Relaxed structures: ZrW2TiSi4

Biaxial strain was applied to ZrW2TiSi4 in the (100) plane. Positive strain is tensile. Indices refer to the conventional cell of the ordered crystal (Pmm2). On the hexagonal axes of the simpler crystal in which Ti and Zr aren't told apart, (100) is of the type {11-20}. The atoms and the rest of the lattice relaxed, so that the only stress is the imposed one.

ZrW2TiSi4 (Pmm2), -0.5% biaxial strain in the (100) plane, relaxed in LDA (VASP):
{"group": "Pmm2", "cell": {"a": 2.989, "b": 7.916, "c": 5.102}, "sites": [["Si", "2g", 0, 0.259, 0.6228], ["Si", "2h", 0.5, 0.2647, 0.1421], ["Ti", "1c", 0.5, 0, 0.4685], ["W", "1b", 0, 0.5, 0.9666], ["W", "1d", 0.5, 0.5, 0.4709], ["Zr", "1a", 0, 0, 0.97]]}

ZrW2TiSi4 (Pmm2), -0.5% biaxial strain in the (100) plane, relaxed in PBE (CP2K):
{"group": "Pmm2", "cell": {"a": 3.044, "b": 7.961, "c": 5.196}, "sites": [["Si", "2g", 0, 0.26, 0.6234], ["Si", "2h", 0.5, 0.2656, 0.1416], ["Ti", "1c", 0.5, 0, 0.4687], ["W", "1b", 0, 0.5, 0.9666], ["W", "1d", 0.5, 0.5, 0.4708], ["Zr", "1a", 0, 0, 0.9699]]}

ZrW2TiSi4 (Pmm2), +0.5% biaxial strain in the (100) plane, relaxed in LDA (VASP):
{"group": "Pmm2", "cell": {"a": 2.961, "b": 7.996, "c": 5.153}, "sites": [["Si", "2g", 0, 0.2598, 0.6246], ["Si", "2h", 0.5, 0.2651, 0.1436], ["Ti", "1c", 0.5, 0, 0.4671], ["W", "1b", 0, 0.5, 0.9654], ["W", "1d", 0.5, 0.5, 0.4692], ["Zr", "1a", 0, 0, 0.9678]]}

ZrW2TiSi4 (Pmm2), +0.5% biaxial strain in the (100) plane, relaxed in PBE (CP2K):
{"group": "Pmm2", "cell": {"a": 3.014, "b": 8.041, "c": 5.248}, "sites": [["Si", "2g", 0, 0.2609, 0.6252], ["Si", "2h", 0.5, 0.2659, 0.1432], ["Ti", "1c", 0.5, 0, 0.4672], ["W", "1b", 0, 0.5, 0.9654], ["W", "1d", 0.5, 0.5, 0.4689], ["Zr", "1a", 0, 0, 0.9677]]}

ZrW2TiSi4 (Pmm2), +1% biaxial strain in the (100) plane, relaxed in LDA (VASP):
{"group": "Pmm2", "cell": {"a": 2.946, "b": 8.036, "c": 5.179}, "sites": [["Si", "2g", 0, 0.2601, 0.6256], ["Si", "2h", 0.5, 0.2652, 0.1441], ["Ti", "1c", 0.5, 0, 0.4664], ["W", "1b", 0, 0.5, 0.9648], ["W", "1d", 0.5, 0.5, 0.4684], ["Zr", "1a", 0, 0, 0.9669]]}

ZrW2TiSi4 (Pmm2), +1% biaxial strain in the (100) plane, relaxed in PBE (CP2K):
{"group": "Pmm2", "cell": {"a": 2.998, "b": 8.081, "c": 5.275}, "sites": [["Si", "2g", 0, 0.2612, 0.626], ["Si", "2h", 0.5, 0.266, 0.1439], ["Ti", "1c", 0.5, 0, 0.4665], ["W", "1b", 0, 0.5, 0.9649], ["W", "1d", 0.5, 0.5, 0.4681], ["Zr", "1a", 0, 0, 0.9667]]}

ZrW2TiSi4 (Pmm2), +1% biaxial strain in the (100) plane, other dimensions held, relaxed in LDA (VASP):
{"group": "Pmm2", "cell": {"a": 2.975, "b": 8.036, "c": 5.179}, "sites": [["Si", "2g", 0, 0.2605, 0.6248], ["Si", "2h", 0.5, 0.2657, 0.1434], ["Ti", "1c", 0.5, 0, 0.4671], ["W", "1b", 0, 0.5, 0.9655], ["W", "1d", 0.5, 0.5, 0.4691], ["Zr", "1a", 0, 0, 0.9677]]}

ZrW2TiSi4 (Pmm2), +1% biaxial strain in the (100) plane, other dimensions held, relaxed in PBE (CP2K):
{"group": "Pmm2", "cell": {"a": 3.029, "b": 8.081, "c": 5.275}, "sites": [["Si", "2g", 0, 0.2616, 0.6254], ["Si", "2h", 0.5, 0.2665, 0.143], ["Ti", "1c", 0.5, 0, 0.4673], ["W", "1b", 0, 0.5, 0.9655], ["W", "1d", 0.5, 0.5, 0.4688], ["Zr", "1a", 0, 0, 0.9676]]}
